Computed properties of Co3NiGe2 (Pm)

The starting structure is that of Co2Ge (P6_3/mmc), with 1/4 of the Co replaced by Ni in one ordered arrangement.

We optimised the atoms and lattice with plane-wave PBEsol in VASP, keeping the symmetry. For comparison we relaxed it with the machine-learned potential MACE-MPA-0.

Computing times, on virtual CPUs of a shared Intel Xeon server
Method | k-points | One run
PBEsol (VASP) | 6×8×4 | 3.6 min on 8 CPUs
MACE-MPA-0 | n/a | under 1 s on 1 CPU
One run is the wall time to compute the 12-atom cell from scratch, at fixed geometry with those k-points, plus any analysis of its bands, orbitals and charges, which differs between methods.

The density of states is a broadened average over interpolated bands, and can be 20% or more from the value at the Fermi level itself. The spins were started parallel, and another order may lie lower. The k-mesh alone can make changes of about 3% in the density of states, so its trend here is hardly resolved.

The crystal is monoclinic (Pm). Its primitive cell in POSCAR format:
Co3NiGe2
1.0
4.9717 0 0.0001
0 3.7648 0
-0.1268 0 7.1714
Co Ni Ge
6 2 4
Direct
0.4597 0 0.0306
0.9559 0 0.9675
0.3192 0 0.6859
0.8321 0 0.3165
0.5432 0.5 0.4703
0.1764 0.5 0.1835
0.667 0.5 0.8163
0.046 0.5 0.5273
0.7911 0 0.6421
0.1994 0.5 0.8595
0.7051 0.5 0.1472
0.3048 0 0.3533

Property | PBEsol | MACE-MPA-0
Formation energy (eV/atom) | −0.251 | −0.190
Spin moment per atom (μB) | 0.26 | n/a
Volume per atom (Å³) | 11.19 | 11.62
Bulk modulus (GPa) | n/a | 194
Density of states within 0.4 eV of E_F (states/eV per atom) | 0.94 | n/a

It has no band gap in PBEsol, and the states at the Fermi level are mainly Co d.

At 0 K, MACE-MPA-0 finds no imaginary vibration in a supercell of 48 atoms.